Relaxed structures: TaNbN2

One point defect at a time was put into TaNbN2: N vacancy; Nb vacancy; Ta-on-Nb antisite. The perfect cell has 36 atoms. Its lattice was held, and the atoms relaxed.

A neutral N vacancy in TaNbN2 (P-6m2), 36-atom cell, relaxed in PBE (Quantum ESPRESSO):
{"group": "R3m", "cell": {"a": 8.864, "c": 17.345}, "sites": [["N", "3a", 0, 0, 0.0279], ["N", "3a", 0, 0, 0.1952], ["N", "3a", 0, 0, 0.3604], ["N", "3a", 0, 0, 0.5281], ["N", "3a", 0, 0, 0.6937], ["N", "18c", 0.0005, 0.3337, 0.0271], ["N", "18c", 0.0009, 0.3342, 0.5283], ["Nb", "9b", 0.1102, 0.5551, 0.1111], ["Nb", "9b", 0.1104, 0.5552, 0.4439], ["Nb", "9b", 0.1108, 0.5554, 0.778], ["Ta", "9b", 0.1106, 0.5553, 0.6119], ["Ta", "9b", 0.1106, 0.5553, 0.2777], ["Ta", "9b", 0.1108, 0.5554, 0.9443]]}

A neutral Nb vacancy in TaNbN2 (P-6m2), 36-atom cell, relaxed in PBE (Quantum ESPRESSO):
{"group": "R3m", "cell": {"a": 8.864, "c": 17.345}, "sites": [["N", "9b", 0.2152, 0.4305, 0.975], ["N", "9b", 0.2156, 0.4312, 0.8028], ["N", "9b", 0.2218, 0.4435, 0.4733], ["N", "9b", 0.2219, 0.1109, 0.4708], ["N", "9b", 0.2219, 0.4439, 0.6398], ["N", "9b", 0.2221, 0.4441, 0.305], ["Nb", "3a", 0, 0, 0.5537], ["Nb", "3a", 0, 0, 0.8907], ["Nb", "18c", 0.0049, 0.3351, 0.8889], ["Ta", "3a", 0, 0, 0.0641], ["Ta", "3a", 0, 0, 0.3798], ["Ta", "3a", 0, 0, 0.7222], ["Ta", "18c", 0, 0.3347, 0.3889]]}

A neutral Ta-on-Nb antisite in TaNbN2 (P-6m2), 36-atom cell, relaxed in PBE (Quantum ESPRESSO):
{"group": "R3m", "cell": {"a": 8.864, "c": 17.345}, "sites": [["N", "9b", 0.2208, 0.1104, 0.3058], ["N", "9b", 0.2208, 0.1104, 0.1387], ["N", "9b", 0.2222, 0.1111, 0.6394], ["N", "9b", 0.2222, 0.1111, 0.4717], ["N", "9b", 0.2222, 0.1111, 0.805], ["N", "9b", 0.2222, 0.1111, 0.9727], ["Nb", "3a", 0, 0, 0.5556], ["Nb", "3a", 0, 0, 0.8888], ["Nb", "18c", 0.0004, 0.3337, 0.2222], ["Ta", "3a", 0, 0, 0.0553], ["Ta", "3a", 0, 0, 0.2222], ["Ta", "3a", 0, 0, 0.3892], ["Ta", "3a", 0, 0, 0.7222], ["Ta", "18c", 0, 0.3333, 0.0556]]}
